Trigonal Rh2Co7Ag3 from first principles

The starting structure is that of Co (P6_3/mmc), with 1/6 of the Co replaced by Rh and 1/4 of the Co replaced by Ag in one ordered arrangement.

VASP relaxed the cell in PBEsol, with PBE PAW potentials (Co, Rh_pv, Ag), a 450 eV cutoff, Gaussian smearing of 0.1 eV. A copy was also relaxed with the machine-learned potential MACE-MPA-0.

Computing times, on virtual CPUs of a shared server
Method | k-points | Work | Runs | Total CPU time
PBEsol (VASP) | 8×8×1 or 13×13×1 | 3 cells of 12 to 36 atoms, relaxed | 20 | 15 h
MACE-MPA-0 | n/a | 3 cells of 12 to 36 atoms, relaxed, some with phonons and elastic constants | 59 | 1.6 min
This crystal was computed as one of a series. A total includes any relaxation, mostly from another method's geometry, and further runs for band edges, spin states, other properties or references, whose cells and meshes can differ.

The density of states is a broadened average over interpolated bands, and can be 20% or more from the value at the Fermi level itself. The spins were started parallel, and another order may lie lower. The k-mesh alone can make changes of about 3% in the density of states, so its trend here is hardly resolved.

Property | Method and value
Formation energy (eV/atom) | PBEsol gives 0.206, MACE-MPA-0 gives 0.206
Bulk modulus (GPa) | MACE-MPA-0 gives 159
Density of states within 0.4 eV of E_F (states/eV per atom) | PBEsol gives 1.01

PBEsol in the program Quantum ESPRESSO has no result, as it failed a test of convergence.

At 0 K, MACE-MPA-0 finds no imaginary vibration at the zone centre. In PBEsol it is unstable against its elements.

data_Rh2Co7Ag3
_symmetry_space_group_name_H-M 'P3m1'
_symmetry_Int_Tables_number 156
_cell_length_a 2.628
_cell_length_b 2.628
_cell_length_c 25.383
_cell_angle_alpha 90
_cell_angle_beta 90
_cell_angle_gamma 120
loop_
_atom_site_label
_atom_site_fract_x
_atom_site_fract_y
_atom_site_fract_z
Co1 0.3333 0.6667 0.1044
Co2 0 0 0.1775
Co3 0.6667 0.3333 0.2534
Co4 0 0 0.3283
Co5 0.3333 0.6667 0.4035
Co6 0 0 0.6673
Co7 0 0 0.8267
Rh1 0 0 0.4827
Rh2 0.3333 0.6667 0.747
Ag1 0 0 0.015
Ag2 0.6667 0.3333 0.5782
Ag3 0.6667 0.3333 0.916